Relaxed structures: GeSiO4

A uniaxial stress strained GeSiO4 along [110]. Positive strain is tensile. Indices refer to the conventional cell of the ordered crystal (I41md). On the tetragonal axes of the simpler crystal in which Si and Ge aren't told apart, [110] is of the type <100>. The atoms and the rest of the lattice relaxed, so that the only stress is the imposed one.

GeSiO4 (I41md), -1% uniaxial strain along [110], relaxed in PBEsol (VASP):
{"group": "Fdd2", "cell": {"a": 8.535, "b": 8.666, "c": 5.583}, "sites": [["Ge", "8a", 0, 0, 0.75], ["O", "16b", 0.0982, 0.4062, 0.9882], ["O", "16b", 0.0992, 0.404, 0.5115], ["Si", "8a", 0, 0, 0.2507]]}

GeSiO4 (I41md), -0.5% uniaxial strain along [110], relaxed in PBEsol (VASP):
{"group": "Fdd2", "cell": {"a": 8.578, "b": 8.642, "c": 5.58}, "sites": [["Ge", "8a", 0, 0, 0.75], ["O", "16b", 0.0969, 0.405, 0.9882], ["O", "16b", 0.0982, 0.4031, 0.5115], ["Si", "8a", 0, 0, 0.2507]]}

GeSiO4 (I41md), +0.5% uniaxial strain along [110], relaxed in PBEsol (VASP):
{"group": "Fdd2", "cell": {"a": 8.601, "b": 8.664, "c": 5.572}, "sites": [["Ge", "8a", 0, 0, 0.5001], ["O", "16b", 0.0967, 0.095, 0.7618], ["O", "16b", 0.098, 0.0968, 0.2385], ["Si", "8a", 0, 0, 0.9993]]}

GeSiO4 (I41md), +1% uniaxial strain along [110], relaxed in PBEsol (VASP):
{"group": "Fdd2", "cell": {"a": 8.581, "b": 8.707, "c": 5.567}, "sites": [["Ge", "8a", 0, 0, 0.5001], ["O", "16b", 0.0976, 0.094, 0.7618], ["O", "16b", 0.0986, 0.0961, 0.2385], ["Si", "8a", 0, 0, 0.9993]]}

GeSiO4 (I41md), +1% uniaxial strain along [110], other dimensions held, relaxed in PBEsol (VASP):
{"group": "Fdd2", "cell": {"a": 8.621, "b": 8.707, "c": 5.576}, "sites": [["Ge", "8a", 0, 0, 0.5001], ["O", "16b", 0.0969, 0.0945, 0.7618], ["O", "16b", 0.098, 0.0964, 0.2384], ["Si", "8a", 0, 0, 0.9993]]}
